Relaxed structures: BaAuO2

Shear strain was applied to BaAuO2 between [0001] and [11-20]. The strain is the decrease of the right angle between them, in hundredths of a radian. Indices refer to the conventional cell of the ordered crystal (P63/mmc). Only the atoms relaxed in the strained cells.

BaAuO2 (P63/mmc), relaxed in HSE06:
{"group": "P6_3/mmc", "cell": {"a": 4.215, "c": 12.1}, "sites": [["Au", "2c", "1/3", "2/3", 0.25], ["Ba", "2a", 0, 0, 0], ["O", "4f", "1/3", "2/3", 0.0926]]}

BaAuO2 (P63/mmc), relaxed in HISS:
{"group": "P6_3/mmc", "cell": {"a": 4.184, "c": 12.133}, "sites": [["Au", "2c", "1/3", "2/3", 0.25], ["Ba", "2a", 0, 0, 0], ["O", "4f", "1/3", "2/3", 0.094]]}

BaAuO2 (P63/mmc), +1.12% shear strain between [0001] and [11-20], relaxed in r2SCAN:
{"group": "C2/c", "cell": {"a": 4.224, "b": 7.316, "c": 12.041, "beta": 90.64}, "sites": [["Au", "4e", 0, 0.3333, 0.75], ["Ba", "4a", 0, 0, 0], ["O", "8f", 0.0029, 0.3333, 0.5913]]}

BaAuO2 (P63/mmc), +1.12% shear strain between [0001] and [11-20], relaxed in PBEsol:
{"group": "C2/c", "cell": {"a": 4.181, "b": 7.242, "c": 11.931, "beta": 90.64}, "sites": [["Au", "4e", 0, 0.3333, 0.75], ["Ba", "4a", 0, 0, 0], ["O", "8f", 0.0028, "1/3", 0.5904]]}

BaAuO2 (P63/mmc), +1.12% shear strain between [0001] and [11-20], relaxed in HSE06:
{"group": "C2/c", "cell": {"a": 4.215, "b": 7.301, "c": 12.1, "beta": 90.64}, "sites": [["Au", "4e", 0, 0.3333, 0.75], ["Ba", "4a", 0, 0, 0], ["O", "8f", 0.0027, 0.3333, 0.5927]]}

BaAuO2 (P63/mmc), +2.25% shear strain between [0001] and [11-20], relaxed in r2SCAN:
{"group": "C2/c", "cell": {"a": 4.224, "b": 7.316, "c": 12.042, "beta": 91.29}, "sites": [["Au", "4e", 0, 0.3333, 0.75], ["Ba", "4a", 0, 0, 0], ["O", "8f", 0.0059, 0.3333, 0.5914]]}

BaAuO2 (P63/mmc), +2.25% shear strain between [0001] and [11-20], relaxed in PBEsol:
{"group": "C2/c", "cell": {"a": 4.181, "b": 7.242, "c": 11.931, "beta": 91.29}, "sites": [["Au", "4e", 0, 0.3333, 0.75], ["Ba", "4a", 0, 0, 0], ["O", "8f", 0.0057, 0.3333, 0.5904]]}

BaAuO2 (P63/mmc), +2.25% shear strain between [0001] and [11-20], relaxed in HSE06:
{"group": "C2/c", "cell": {"a": 4.215, "b": 7.301, "c": 12.101, "beta": 91.29}, "sites": [["Au", "4e", 0, 0.3333, 0.75], ["Ba", "4a", 0, 0, 0], ["O", "8f", 0.0054, 0.3333, 0.5927]]}

BaAuO2 (P63/mmc), +3.38% shear strain between [0001] and [11-20], relaxed in r2SCAN:
{"group": "C2/c", "cell": {"a": 4.225, "b": 7.316, "c": 12.043, "beta": 91.94}, "sites": [["Au", "4e", 0, 0.3332, 0.75], ["Ba", "4a", 0, 0, 0], ["O", "8f", 0.0088, 0.3333, 0.5915]]}

BaAuO2 (P63/mmc), +3.38% shear strain between [0001] and [11-20], relaxed in PBEsol:
{"group": "C2/c", "cell": {"a": 4.182, "b": 7.242, "c": 11.932, "beta": 91.94}, "sites": [["Au", "4e", 0, 0.3333, 0.75], ["Ba", "4a", 0, 0, 0], ["O", "8f", 0.0086, 0.3333, 0.5905]]}

BaAuO2 (P63/mmc), +3.38% shear strain between [0001] and [11-20], relaxed in HISS:
{"group": "C2/c", "cell": {"a": 4.184, "b": 7.247, "c": 12.135, "beta": 91.94}, "sites": [["Au", "4e", 0, 0.3332, 0.75], ["Ba", "4a", 0, 0, 0], ["O", "8f", 0.0082, 0.3333, 0.5941]]}
